Relaxed structures from a DFT study of interstitial Mg in C (Fd-3m)

They can include metastable forms and reference structures, such as a clean host or a free molecule. Learned potentials proposed many of the starting structures, and made any amorphous part.

A periodic cell (C128Mg, charge +2), relaxed in r2SCAN with forces of up to 0.15 eV/Å left:
129
Lattice="7.1195 -7.1195 0 7.1195 0 7.1195 0 -7.1195 7.1195" pbc="T T T"
C 6.684 -5.788 1.349
C 4.895 -3.998 1.348
C 3.116 -2.226 1.334
C 1.338 -0.448 1.335
C 7.564 -8.453 2.226
C 5.785 -6.675 2.233
C 4.005 -4.895 2.231
C 2.228 -3.117 2.226
C 6.676 -7.563 3.116
C 4.896 -5.785 3.118
C 8.441 -5.787 3.107
C 3.119 -4.007 3.115
C 6.674 -4.007 3.116
C 1.338 -2.224 3.112
C 4.895 -2.239 3.107
C 3.067 -0.495 3.064
C 7.583 -10.217 4.002
C 9.329 -8.471 4.003
C 5.785 -8.447 4.004
C 4.006 -6.674 4.005
C 7.557 -6.675 4.005
C 2.233 -4.894 4.004
C 5.783 -4.896 4.006
C 4.005 -3.122 4.003
C 6.685 -9.33 4.892
C 4.896 -7.561 4.894
C 8.441 -7.573 4.893
C 3.12 -5.785 4.894
C 6.672 -5.785 4.894
C 10.102 -5.785 4.894
C 1.352 -3.997 4.892
C 4.896 -4.009 4.894
C 8.441 -3.997 4.896
C 3.109 -2.24 4.893
C 6.684 -2.239 4.897
C 4.895 -0.577 4.899
C 7.6 -12.002 5.795
C 5.797 -10.2 5.794
C 9.346 -10.236 5.785
C 7.562 -8.453 5.786
C 11.111 -8.49 5.798
C 4.005 -8.448 5.784
C 2.232 -6.675 5.785
C 5.783 -6.674 5.783
C 9.308 -6.688 5.796
C 4.006 -4.896 5.782
C 7.557 -4.895 5.784
C 5.785 -3.123 5.785
C 6.677 -11.124 6.674
C 4.895 -9.331 6.68
C 8.455 -9.345 6.673
C 3.119 -7.563 6.672
C 6.674 -7.563 6.672
C 10.233 -7.567 6.676
C 1.351 -5.787 6.682
C 4.896 -5.785 6.67
C 8.441 -5.783 6.682
C 3.118 -4.007 6.672
C 6.676 -4.007 6.673
C 10.188 -3.957 6.722
C 4.898 -2.241 6.682
C 8.458 -2.226 6.676
C 6.728 -0.496 6.726
C 12.018 -5.792 6.805
C 7.583 -13.797 7.582
C 5.796 -12.004 7.599
C 9.345 -12.013 7.562
C 4.004 -10.219 7.579
C 7.565 -10.233 7.565
C 11.122 -10.236 7.562
C 2.228 -8.453 7.562
C 5.785 -8.454 7.562
C 9.341 -8.457 7.566
C 12.905 -8.473 7.582
C 4.005 -6.675 7.556
C 7.562 -6.676 7.563
C 11.112 -6.689 7.6
C 5.785 -4.894 7.556
C 9.329 -4.895 7.58
C 7.564 -3.117 7.562
C 4.895 -7.572 8.44
C 3.109 -5.786 8.438
C 6.684 -5.782 8.439
C 4.898 -3.996 8.438
C 8.455 -11.125 8.453
C 6.676 -9.344 8.454
C 10.235 -9.345 8.454
C 8.455 -7.564 8.454
C 12.018 -7.573 8.47
C 10.229 -5.784 8.469
C 8.458 -4.003 8.453
C 6.68 -2.225 8.453
C 9.328 -13.794 9.327
C 7.562 -12.013 9.345
C 11.112 -12.001 9.307
C 5.785 -10.236 9.345
C 9.341 -10.233 9.341
C 12.906 -10.217 9.326
C 4.003 -8.471 9.327
C 7.564 -8.455 9.343
C 11.122 -8.453 9.345
C 5.796 -6.685 9.308
C 9.345 -6.677 9.345
C 7.582 -4.893 9.326
C 4.895 -5.781 10.1
C 10.233 -11.123 10.231
C 8.455 -9.345 10.234
C 12.018 -9.329 10.225
C 6.676 -7.564 10.234
C 10.238 -7.563 10.236
C 8.47 -5.783 10.226
C 6.728 -3.953 10.183
C 11.012 -13.901 11.017
C 13.013 -11.9 11.013
C 9.308 -12.002 11.111
C 7.562 -10.236 11.122
C 11.112 -10.2 11.109
C 5.796 -8.489 11.114
C 9.345 -8.454 11.121
C 7.6 -6.686 11.113
Mg 12.018 -12.906 12.011
C 12.018 -10.994 12.008
C 10.229 -9.33 12.014
C 8.471 -7.572 12.016
C 6.808 -5.783 12.013
C 9.329 -10.219 12.903
C 7.582 -8.472 12.906
C 13.012 -13.904 13.02
C 11.016 -11.911 13.009

A periodic cell (C128Mg), relaxed in r2SCAN with forces of up to 0.26 eV/Å left:
129
Lattice="7.1195 -7.1195 0 7.1195 0 7.1195 0 -7.1195 7.1195" pbc="T T T"
C 6.677 -5.785 1.338
C 4.896 -4.005 1.338
C 3.111 -2.246 1.32
C 1.317 -0.452 1.321
C 7.56 -8.457 2.221
C 5.784 -6.675 2.227
C 4.005 -4.896 2.227
C 2.223 -3.12 2.221
C 6.674 -7.563 3.114
C 4.896 -5.786 3.117
C 8.438 -5.792 3.103
C 3.118 -4.007 3.114
C 6.674 -4.007 3.116
C 1.351 -2.213 3.115
C 4.889 -2.242 3.104
C 3.024 -0.537 3.056
C 7.62 -10.181 3.987
C 9.318 -8.481 3.994
C 5.792 -8.445 4.009
C 4.006 -6.675 4.008
C 7.557 -6.675 4.004
C 2.236 -4.888 4.008
C 5.783 -4.896 4.006
C 4.005 -3.123 4.004
C 6.703 -9.309 4.904
C 4.899 -7.562 4.896
C 8.446 -7.571 4.893
C 3.12 -5.783 4.896
C 6.671 -5.786 4.897
C 10.129 -5.81 4.883
C 1.373 -3.979 4.902
C 4.895 -4.01 4.898
C 8.446 -4.005 4.894
C 3.111 -2.236 4.893
C 6.677 -2.236 4.895
C 4.873 -0.552 4.889
C 7.634 -11.991 5.833
C 5.809 -10.165 5.834
C 9.359 -10.228 5.792
C 4.008 -8.452 5.786
C 11.113 -8.482 5.793
C 7.571 -8.439 5.792
C 2.229 -6.672 5.787
C 5.783 -6.674 5.788
C 9.316 -6.687 5.792
C 4.005 -4.897 5.788
C 7.557 -4.897 5.788
C 5.783 -3.123 5.789
C 6.696 -11.105 6.697
C 4.906 -9.322 6.694
C 8.462 -9.338 6.683
C 3.114 -7.568 6.666
C 6.675 -7.561 6.681
C 10.232 -7.568 6.677
C 1.359 -5.776 6.692
C 4.893 -5.789 6.675
C 8.44 -5.788 6.685
C 12.015 -5.787 6.731
C 3.12 -4.006 6.682
C 6.67 -4.012 6.68
C 10.216 -3.989 6.694
C 4.894 -2.242 6.687
C 8.453 -2.229 6.669
C 6.694 -0.467 6.694
C 7.569 -13.794 7.566
C 5.795 -12.004 7.58
C 9.337 -12.019 7.561
C 4.005 -10.232 7.565
C 7.573 -10.225 7.585
C 11.128 -10.247 7.58
C 2.219 -8.461 7.554
C 5.779 -8.462 7.56
C 9.344 -8.454 7.575
C 12.903 -8.466 7.574
C 3.995 -6.684 7.55
C 7.552 -6.672 7.579
C 11.117 -6.682 7.581
C 5.778 -4.902 7.573
C 9.333 -4.897 7.573
C 7.56 -3.12 7.564
C 4.897 -7.603 8.418
C 3.078 -5.781 8.419
C 8.461 -11.124 8.462
C 6.676 -9.34 8.463
C 10.24 -9.348 8.464
C 8.452 -7.561 8.464
C 12.015 -7.57 8.462
C 6.656 -5.789 8.47
C 10.232 -5.786 8.461
C 4.894 -4.025 8.471
C 8.451 -4.012 8.455
C 6.67 -2.23 8.455
C 9.304 -13.809 9.312
C 11.083 -12.055 9.306
C 7.56 -12.014 9.344
C 5.784 -10.239 9.345
C 12.912 -10.236 9.349
C 3.988 -8.494 9.312
C 11.127 -8.455 9.35
C 5.741 -6.719 9.305
C 9.344 -6.671 9.349
C 7.561 -4.888 9.348
C 9.35 -10.237 9.357
C 7.561 -8.449 9.357
C 4.676 -6.009 9.986
C 10.25 -11.139 10.242
C 8.457 -9.344 10.241
C 12.025 -9.337 10.232
C 6.661 -7.551 10.241
C 10.237 -7.563 10.238
C 8.463 -5.776 10.232
C 6.752 -3.928 10.227
C 10.969 -13.945 10.943
C 9.318 -12.014 11.117
C 7.562 -10.237 11.127
C 11.147 -10.219 11.125
C 5.784 -8.481 11.118
C 9.346 -8.452 11.128
C 7.579 -6.65 11.123
C 13.224 -11.684 11.303
Mg 12.061 -12.858 11.745
C 12.12 -10.971 12.044
C 10.242 -9.343 12.014
C 8.457 -7.558 12.014
C 6.827 -5.684 12.046
C 9.339 -10.231 12.9
C 7.569 -8.461 12.9
C 12.958 -13.846 12.98
C 11.074 -11.963 12.977

A periodic cell (C128Mg, charge -2), relaxed in r2SCAN with forces of up to 0.29 eV/Å left:
129
Lattice="7.1195 -7.1195 0 7.1195 0 7.1195 0 -7.1195 7.1195" pbc="T T T"
C 4.909 -3.999 1.334
C 3.12 -2.249 1.311
C 6.728 -5.766 1.385
C 1.36 -0.446 1.354
C 7.566 -8.461 2.233
C 5.803 -6.673 2.24
C 4.014 -4.894 2.219
C 2.219 -3.124 2.224
C 3.078 -0.508 3.022
C 6.683 -7.564 3.124
C 4.904 -5.784 3.115
C 8.459 -5.775 3.109
C 3.118 -4.015 3.109
C 6.682 -4 3.109
C 4.916 -2.276 3.062
C 1.323 -2.24 3.12
C 7.555 -10.246 4.013
C 5.785 -8.454 4.006
C 9.332 -8.463 3.986
C 4.008 -6.671 4.001
C 7.571 -6.665 4.003
C 2.225 -4.896 4.005
C 5.788 -4.891 4
C 4.006 -3.131 3.986
C 4.798 -0.698 4.629
C 6.672 -9.346 4.899
C 4.897 -7.561 4.892
C 8.468 -7.544 4.884
C 3.119 -5.785 4.893
C 6.674 -5.777 4.892
C 1.347 -4 4.904
C 4.898 -4.006 4.886
C 8.407 -3.954 4.875
C 3.1 -2.247 4.882
C 6.681 -2.224 4.881
C 9.988 -5.52 4.996
C 11.126 -8.479 5.712
C 7.598 -11.993 5.797
C 5.768 -10.233 5.793
C 9.346 -10.235 5.772
C 4.002 -8.448 5.78
C 7.575 -8.443 5.775
C 2.232 -6.672 5.788
C 5.786 -6.671 5.78
C 9.319 -6.605 5.784
C 4.008 -4.893 5.779
C 7.548 -4.878 5.781
C 5.785 -3.109 5.774
C 10.28 -7.519 6.627
C 6.688 -11.11 6.689
C 4.891 -9.343 6.673
C 8.473 -9.328 6.662
C 3.117 -7.565 6.673
C 6.682 -7.559 6.667
C 1.362 -5.784 6.691
C 4.896 -5.784 6.67
C 8.433 -5.773 6.69
C 3.123 -4 6.67
C 6.667 -3.999 6.673
C 10.173 -3.916 6.711
C 4.906 -2.213 6.652
C 8.434 -2.201 6.673
C 6.765 -0.484 6.737
C 12.281 -5.881 6.923
C 5.788 -8.455 7.548
C 9.376 -8.424 7.533
C 7.622 -13.815 7.615
C 5.839 -11.986 7.64
C 9.36 -12.012 7.566
C 3.996 -10.23 7.568
C 7.581 -10.217 7.556
C 11.133 -10.225 7.553
C 2.224 -8.457 7.566
C 12.921 -8.466 7.572
C 4.007 -6.679 7.556
C 7.562 -6.663 7.563
C 11.194 -6.672 7.586
C 5.783 -4.895 7.562
C 9.334 -4.877 7.577
C 7.556 -3.114 7.57
C 6.686 -9.341 8.442
C 10.247 -9.328 8.437
C 4.898 -7.582 8.428
C 8.473 -7.553 8.436
C 6.682 -5.792 8.446
C 10.258 -5.776 8.443
C 8.468 -11.116 8.452
C 12.028 -7.581 8.476
C 3.117 -5.792 8.453
C 4.892 -4.009 8.456
C 8.443 -4.011 8.467
C 6.671 -2.238 8.467
C 9.34 -13.806 9.338
C 11.117 -12.031 9.342
C 5.787 -10.254 9.318
C 9.353 -10.219 9.328
C 3.987 -8.507 9.285
C 11.135 -8.453 9.344
C 7.581 -8.445 9.327
C 5.807 -6.688 9.31
C 9.355 -6.666 9.334
C 7.589 -12.012 9.364
C 12.897 -10.244 9.355
C 7.553 -4.903 9.355
C 10.223 -11.116 10.222
C 8.459 -9.333 10.224
C 12.008 -9.335 10.228
C 6.689 -7.579 10.225
C 10.24 -7.558 10.228
C 4.89 -5.862 10.172
C 8.454 -5.79 10.239
C 6.656 -4.025 10.255
C 4.086 -6.97 10.845
C 9.271 -11.961 11.096
C 12.887 -12.028 11.139
C 7.546 -10.211 11.122
C 11.111 -10.2 11.102
C 5.811 -8.532 11.069
C 9.342 -8.439 11.12
C 7.565 -6.682 11.141
C 11.94 -11.066 12.017
C 10.218 -9.319 12.012
C 8.455 -7.564 12.019
C 6.737 -5.786 12.091
Mg 11.736 -13.189 12.289
C 10.83 -11.744 12.823
C 9.294 -10.177 12.921
C 7.568 -8.459 12.912
C 13.18 -13.705 13.202

A periodic cell (C128Mg, charge -4), relaxed in r2SCAN with forces of up to 0.17 eV/Å left:
129
Lattice="7.1195 -7.1195 0 7.1195 0 7.1195 0 -7.1195 7.1195" pbc="T T T"
C 4.908 -4.003 1.329
C 3.115 -2.262 1.301
C 1.344 -0.447 1.343
C 6.712 -5.77 1.371
C 7.561 -8.463 2.228
C 5.797 -6.673 2.235
C 4.011 -4.897 2.217
C 2.216 -3.126 2.22
C 3.024 -0.562 3.011
C 6.681 -7.563 3.122
C 4.902 -5.784 3.113
C 8.459 -5.78 3.113
C 3.116 -4.018 3.108
C 6.68 -4.003 3.111
C 4.908 -2.279 3.067
C 1.331 -2.23 3.123
C 7.585 -10.217 4.003
C 9.314 -8.477 3.981
C 5.788 -8.448 4.01
C 4.009 -6.672 4.003
C 7.571 -6.669 4.005
C 2.23 -4.892 4.007
C 5.787 -4.894 4.003
C 4.003 -3.134 3.989
C 4.752 -0.685 4.643
C 6.686 -9.327 4.909
C 4.897 -7.562 4.896
C 8.469 -7.546 4.889
C 3.119 -5.783 4.896
C 6.676 -5.779 4.896
C 1.364 -3.989 4.908
C 4.896 -4.008 4.889
C 8.416 -3.967 4.881
C 3.098 -2.247 4.887
C 6.671 -2.22 4.883
C 10.036 -5.568 5
C 11.113 -8.478 5.718
C 7.637 -11.986 5.818
C 5.776 -10.193 5.826
C 9.352 -10.233 5.78
C 4.002 -8.448 5.785
C 7.577 -8.434 5.783
C 2.23 -6.668 5.789
C 5.786 -6.67 5.784
C 9.332 -6.617 5.787
C 4.009 -4.895 5.785
C 7.549 -4.881 5.788
C 5.782 -3.11 5.78
C 10.271 -7.531 6.635
C 6.693 -11.098 6.705
C 4.901 -9.332 6.687
C 8.473 -9.328 6.672
C 3.116 -7.564 6.668
C 6.679 -7.56 6.675
C 1.369 -5.773 6.698
C 4.896 -5.788 6.674
C 8.436 -5.779 6.692
C 3.123 -4.004 6.68
C 6.662 -4.004 6.679
C 10.185 -3.933 6.696
C 4.897 -2.216 6.658
C 8.43 -2.202 6.668
C 6.747 -0.458 6.718
C 12.237 -5.876 6.857
C 5.784 -8.468 7.546
C 9.37 -8.43 7.546
C 7.609 -13.811 7.602
C 5.821 -11.999 7.62
C 9.352 -12.016 7.569
C 3.998 -10.236 7.564
C 7.58 -10.218 7.571
C 11.137 -10.233 7.568
C 2.217 -8.459 7.559
C 12.915 -8.461 7.565
C 4.003 -6.686 7.554
C 7.556 -6.661 7.574
C 11.186 -6.671 7.565
C 5.778 -4.903 7.577
C 9.333 -4.88 7.576
C 7.553 -3.114 7.57
C 10.247 -9.335 8.449
C 4.904 -7.601 8.41
C 8.464 -7.557 8.447
C 3.098 -5.792 8.443
C 10.255 -5.779 8.44
C 8.47 -11.118 8.462
C 6.684 -9.342 8.451
C 12.023 -7.575 8.466
C 6.669 -5.8 8.464
C 4.892 -4.029 8.478
C 8.44 -4.017 8.467
C 6.663 -2.237 8.464
C 9.32 -13.819 9.331
C 11.106 -12.083 9.339
C 5.783 -10.257 9.322
C 9.36 -10.229 9.347
C 3.976 -8.525 9.278
C 11.135 -8.453 9.347
C 7.571 -8.445 9.343
C 5.769 -6.714 9.292
C 9.35 -6.664 9.336
C 7.585 -12.014 9.364
C 12.9 -10.249 9.365
C 7.547 -4.902 9.359
C 4.731 -6.053 10.023
C 10.244 -11.134 10.236
C 8.457 -9.337 10.23
C 12.013 -9.337 10.233
C 6.672 -7.561 10.232
C 10.239 -7.558 10.23
C 8.45 -5.785 10.236
C 6.69 -3.98 10.288
C 4.019 -7.023 10.809
C 9.29 -11.981 11.116
C 7.545 -10.215 11.127
C 11.131 -10.207 11.115
C 5.785 -8.518 11.08
C 9.341 -8.44 11.124
C 7.552 -6.66 11.143
C 13.083 -11.785 11.322
Mg 11.904 -13.046 12.001
C 12.017 -11.015 12.045
C 10.226 -9.324 12.013
C 8.449 -7.555 12.016
C 6.782 -5.717 12.109
C 10.873 -11.783 12.84
C 9.302 -10.188 12.92
C 7.559 -8.452 12.907
C 13.154 -13.686 13.161

A periodic cell (C128Mg, charge -3, net moment 1 μB), relaxed in r2SCAN with forces of up to 0.22 eV/Å left:
129
Lattice="7.1195 -7.1195 0 7.1195 0 7.1195 0 -7.1195 7.1195" pbc="T T T"
C 4.912 -4.003 1.332
C 3.12 -2.253 1.306
C 6.729 -5.764 1.388
C 1.364 -0.443 1.36
C 7.566 -8.461 2.232
C 5.804 -6.671 2.24
C 4.015 -4.895 2.216
C 2.218 -3.125 2.222
C 3.088 -0.507 3.015
C 6.683 -7.563 3.125
C 4.905 -5.784 3.114
C 8.461 -5.772 3.113
C 3.118 -4.016 3.108
C 6.683 -3.999 3.107
C 4.917 -2.278 3.06
C 1.324 -2.239 3.12
C 7.556 -10.246 4.011
C 5.785 -8.455 4.005
C 9.333 -8.461 3.986
C 4.009 -6.671 4.001
C 7.574 -6.666 4.004
C 2.225 -4.896 4.003
C 5.789 -4.891 4
C 4.007 -3.13 3.984
C 4.787 -0.715 4.617
C 6.672 -9.348 4.901
C 4.898 -7.562 4.893
C 8.472 -7.543 4.886
C 3.119 -5.784 4.894
C 6.676 -5.777 4.893
C 1.348 -3.999 4.903
C 4.898 -4.004 4.885
C 8.403 -3.953 4.871
C 3.1 -2.245 4.884
C 6.679 -2.222 4.88
C 9.974 -5.507 5.007
C 11.127 -8.474 5.711
C 7.599 -11.993 5.794
C 5.769 -10.237 5.792
C 9.345 -10.236 5.771
C 4.001 -8.449 5.781
C 7.575 -8.443 5.774
C 2.232 -6.67 5.788
C 5.787 -6.67 5.78
C 9.325 -6.603 5.782
C 4.01 -4.892 5.78
C 7.548 -4.877 5.782
C 5.784 -3.107 5.773
C 10.279 -7.521 6.63
C 6.687 -11.112 6.688
C 4.891 -9.346 6.671
C 8.473 -9.329 6.663
C 3.118 -7.564 6.673
C 6.682 -7.561 6.668
C 1.363 -5.783 6.691
C 4.896 -5.784 6.671
C 8.434 -5.775 6.69
C 3.122 -3.999 6.67
C 6.665 -3.998 6.671
C 10.173 -3.907 6.702
C 4.904 -2.21 6.652
C 8.43 -2.198 6.671
C 6.773 -0.475 6.737
C 12.296 -5.894 6.937
C 5.788 -8.457 7.547
C 9.372 -8.426 7.535
C 7.626 -13.818 7.616
C 5.841 -11.994 7.648
C 9.36 -12.012 7.566
C 3.992 -10.23 7.564
C 7.581 -10.218 7.554
C 11.134 -10.222 7.552
C 2.223 -8.457 7.565
C 12.921 -8.465 7.569
C 4.008 -6.679 7.558
C 7.562 -6.662 7.563
C 11.196 -6.671 7.581
C 5.784 -4.894 7.564
C 9.335 -4.876 7.574
C 7.555 -3.112 7.57
C 6.686 -9.342 8.441
C 10.247 -9.328 8.437
C 4.898 -7.583 8.431
C 8.471 -7.554 8.437
C 6.683 -5.793 8.445
C 10.258 -5.776 8.438
C 8.469 -11.115 8.453
C 12.025 -7.581 8.474
C 3.12 -5.791 8.455
C 4.89 -4.01 8.457
C 8.442 -4.011 8.467
C 6.67 -2.237 8.466
C 9.344 -13.805 9.341
C 11.118 -12.03 9.347
C 5.784 -10.257 9.314
C 9.354 -10.219 9.329
C 3.985 -8.508 9.282
C 11.136 -8.454 9.344
C 7.58 -8.444 9.327
C 5.807 -6.684 9.312
C 9.356 -6.664 9.332
C 7.594 -12.013 9.365
C 12.896 -10.245 9.354
C 7.554 -4.902 9.354
C 10.223 -11.117 10.222
C 8.458 -9.332 10.225
C 12.008 -9.336 10.228
C 6.689 -7.578 10.226
C 10.24 -7.558 10.227
C 4.889 -5.861 10.181
C 8.454 -5.79 10.239
C 6.656 -4.026 10.255
C 4.104 -6.974 10.824
C 9.263 -11.959 11.103
C 12.885 -12.032 11.144
C 7.543 -10.206 11.123
C 11.114 -10.202 11.102
C 5.804 -8.539 11.068
C 9.342 -8.438 11.12
C 7.561 -6.682 11.139
C 11.941 -11.075 12.019
C 10.219 -9.319 12.013
C 8.454 -7.562 12.018
C 6.73 -5.789 12.09
Mg 11.705 -13.221 12.321
C 10.825 -11.724 12.808
C 9.293 -10.173 12.923
C 7.566 -8.455 12.913
C 13.2 -13.69 13.205

A periodic cell (C128Mg, charge -1, net moment 1 μB), relaxed in r2SCAN with forces of up to 0.26 eV/Å left:
129
Lattice="7.1195 -7.1195 0 7.1195 0 7.1195 0 -7.1195 7.1195" pbc="T T T"
C 6.674 -5.781 1.335
C 4.891 -4.007 1.337
C 3.115 -2.25 1.313
C 1.322 -0.442 1.32
C 7.564 -8.448 2.219
C 5.785 -6.673 2.225
C 4.001 -4.898 2.232
C 2.222 -3.115 2.224
C 3.063 -0.543 3.047
C 6.681 -7.556 3.115
C 4.897 -5.786 3.117
C 8.463 -5.793 3.128
C 3.116 -4.006 3.115
C 6.681 -4.011 3.117
C 4.898 -2.251 3.096
C 1.356 -2.206 3.117
C 7.62 -10.182 3.986
C 9.335 -8.464 3.995
C 5.8 -8.438 4.005
C 4.007 -6.676 4.008
C 7.568 -6.673 4.01
C 2.232 -4.891 4.008
C 5.786 -4.898 4.007
C 4.007 -3.123 4.001
C 4.894 -0.525 4.832
C 6.723 -9.295 4.908
C 4.902 -7.563 4.896
C 8.456 -7.565 4.902
C 3.119 -5.785 4.896
C 6.674 -5.785 4.9
C 1.363 -3.986 4.897
C 4.897 -4.009 4.896
C 8.435 -3.989 4.903
C 3.116 -2.23 4.889
C 6.682 -2.235 4.887
C 10.029 -5.709 5.088
C 7.607 -11.999 5.812
C 5.83 -10.158 5.818
C 9.359 -10.231 5.789
C 4.011 -8.457 5.785
C 11.116 -8.462 5.773
C 7.586 -8.434 5.788
C 2.225 -6.675 5.783
C 5.786 -6.676 5.787
C 9.28 -6.689 5.83
C 4.008 -4.898 5.787
C 7.551 -4.895 5.798
C 5.783 -3.117 5.785
C 10.893 -4.933 6.016
C 6.687 -11.11 6.687
C 4.906 -9.34 6.683
C 8.465 -9.345 6.683
C 3.116 -7.569 6.664
C 6.678 -7.568 6.678
C 10.225 -7.571 6.681
C 1.35 -5.777 6.683
C 4.896 -5.792 6.674
C 8.412 -5.797 6.718
C 11.958 -5.782 6.739
C 3.122 -4.009 6.681
C 6.666 -4.007 6.68
C 4.892 -2.228 6.673
C 8.444 -2.216 6.67
C 6.666 -0.438 6.664
C 10.176 -3.973 6.756
C 5.783 -8.476 7.549
C 4.004 -6.691 7.549
C 7.558 -13.789 7.556
C 5.776 -12.006 7.571
C 9.343 -12.024 7.564
C 3.996 -10.232 7.57
C 7.577 -10.24 7.58
C 11.131 -10.246 7.576
C 2.219 -8.456 7.555
C 9.35 -8.465 7.577
C 12.897 -8.45 7.558
C 7.546 -6.677 7.584
C 11.112 -6.695 7.597
C 5.783 -4.904 7.571
C 9.298 -4.884 7.614
C 7.556 -3.112 7.565
C 4.911 -7.614 8.408
C 3.095 -5.794 8.43
C 6.671 -2.215 8.443
C 8.47 -11.132 8.468
C 6.683 -9.353 8.457
C 10.244 -9.357 8.467
C 8.458 -7.57 8.464
C 12.01 -7.569 8.463
C 6.675 -5.795 8.458
C 10.22 -5.787 8.476
C 4.902 -4.027 8.468
C 8.437 -4.007 8.473
C 9.327 -13.812 9.33
C 11.114 -12.079 9.319
C 5.788 -10.25 9.341
C 12.917 -10.226 9.334
C 3.988 -8.514 9.291
C 11.132 -8.453 9.345
C 5.8 -6.728 9.277
C 7.564 -4.887 9.343
C 7.573 -12.022 9.352
C 9.369 -10.257 9.37
C 7.577 -8.467 9.351
C 9.342 -6.677 9.358
C 4.774 -6.039 9.987
C 8.469 -9.357 10.244
C 12.027 -9.322 10.218
C 6.685 -7.57 10.224
C 10.24 -7.568 10.24
C 8.457 -5.778 10.234
C 6.759 -3.936 10.199
C 10.274 -11.16 10.271
C 4.047 -6.943 10.839
C 7.563 -10.237 11.132
C 11.18 -10.207 11.121
C 5.805 -8.492 11.108
C 9.353 -8.461 11.132
C 7.567 -6.656 11.118
C 9.322 -12.011 11.175
C 13.181 -11.711 11.223
Mg 11.829 -12.702 11.768
C 12.245 -10.888 11.938
C 10.253 -9.353 12.021
C 8.454 -7.56 12.009
C 6.756 -5.706 12.022
C 12.911 -13.802 12.909
C 9.333 -10.224 12.917
C 7.558 -8.449 12.897

A periodic cell (C128Mg, charge +1, net moment 1 μB), relaxed in r2SCAN with forces of up to 0.21 eV/Å left:
129
Lattice="7.1195 -7.1195 0 7.1195 0 7.1195 0 -7.1195 7.1195" pbc="T T T"
C 6.679 -5.786 1.342
C 4.896 -4.003 1.342
C 3.113 -2.24 1.324
C 1.324 -0.45 1.324
C 7.561 -8.455 2.222
C 5.784 -6.675 2.228
C 4.005 -4.896 2.228
C 2.225 -3.119 2.222
C 6.675 -7.563 3.114
C 4.896 -5.785 3.117
C 8.438 -5.79 3.104
C 3.119 -4.007 3.114
C 6.674 -4.007 3.116
C 1.347 -2.216 3.114
C 4.891 -2.242 3.104
C 3.037 -0.525 3.058
C 7.614 -10.185 3.997
C 9.321 -8.477 3.995
C 5.789 -8.444 4.007
C 4.006 -6.674 4.006
C 7.557 -6.675 4.004
C 2.236 -4.891 4.007
C 5.783 -4.896 4.006
C 4.005 -3.123 4.004
C 6.698 -9.314 4.901
C 4.897 -7.561 4.895
C 8.444 -7.571 4.893
C 3.12 -5.784 4.895
C 6.672 -5.785 4.896
C 10.116 -5.802 4.883
C 1.368 -3.984 4.9
C 4.896 -4.009 4.896
C 8.443 -4.003 4.895
C 3.11 -2.237 4.893
C 6.679 -2.238 4.895
C 4.88 -0.564 4.889
C 7.626 -11.993 5.823
C 5.806 -10.172 5.822
C 9.356 -10.23 5.791
C 4.006 -8.451 5.784
C 11.113 -8.486 5.795
C 7.569 -8.443 5.791
C 2.229 -6.674 5.785
C 5.783 -6.673 5.787
C 9.313 -6.686 5.794
C 4.006 -4.896 5.786
C 7.557 -4.897 5.788
C 5.783 -3.123 5.788
C 6.691 -11.11 6.69
C 4.902 -9.325 6.688
C 8.46 -9.34 6.68
C 3.114 -7.568 6.666
C 6.674 -7.561 6.679
C 10.233 -7.568 6.677
C 1.356 -5.779 6.687
C 4.893 -5.788 6.674
C 8.441 -5.787 6.685
C 3.12 -4.007 6.679
C 6.671 -4.01 6.678
C 10.208 -3.98 6.703
C 4.895 -2.241 6.686
C 8.454 -2.229 6.671
C 6.704 -0.475 6.703
C 12.016 -5.787 6.753
C 7.572 -13.794 7.571
C 5.796 -12.004 7.587
C 9.339 -12.017 7.561
C 4.005 -10.228 7.57
C 7.571 -10.227 7.578
C 11.127 -10.244 7.575
C 2.221 -8.459 7.556
C 5.781 -8.46 7.56
C 9.344 -8.455 7.573
C 12.905 -8.469 7.576
C 3.996 -6.683 7.551
C 7.555 -6.672 7.575
C 11.116 -6.684 7.587
C 5.78 -4.9 7.567
C 9.331 -4.895 7.575
C 7.561 -3.119 7.563
C 4.894 -7.597 8.421
C 3.084 -5.786 8.421
C 8.459 -11.124 8.46
C 6.676 -9.341 8.46
C 10.24 -9.347 8.461
C 8.453 -7.561 8.461
C 12.017 -7.572 8.463
C 6.663 -5.785 8.461
C 10.23 -5.785 8.463
C 4.896 -4.018 8.461
C 8.453 -4.009 8.455
C 6.674 -2.229 8.455
C 9.311 -13.806 9.316
C 7.561 -12.013 9.344
C 11.089 -12.04 9.303
C 5.785 -10.238 9.344
C 12.911 -10.229 9.343
C 3.991 -8.487 9.316
C 11.125 -8.454 9.349
C 5.756 -6.711 9.302
C 9.345 -6.673 9.348
C 7.569 -4.888 9.344
C 9.348 -10.236 9.352
C 7.562 -8.45 9.352
C 4.735 -5.946 10.019
C 10.245 -11.136 10.237
C 8.456 -9.344 10.238
C 12.023 -9.334 10.229
C 6.663 -7.556 10.238
C 10.237 -7.563 10.237
C 8.466 -5.778 10.23
C 6.754 -3.928 10.216
C 10.978 -13.936 10.973
C 9.313 -12.01 11.114
C 7.563 -10.236 11.125
C 11.136 -10.212 11.119
C 5.788 -8.486 11.115
C 9.345 -8.454 11.126
C 7.586 -6.662 11.12
C 13.17 -11.744 11.218
Mg 12.041 -12.88 11.834
C 12.083 -10.976 12.036
C 10.236 -9.339 12.013
C 8.461 -7.564 12.013
C 6.822 -5.72 12.038
C 9.335 -10.229 12.901
C 7.572 -8.465 12.901
C 12.976 -13.859 12.994
C 11.063 -11.946 12.991
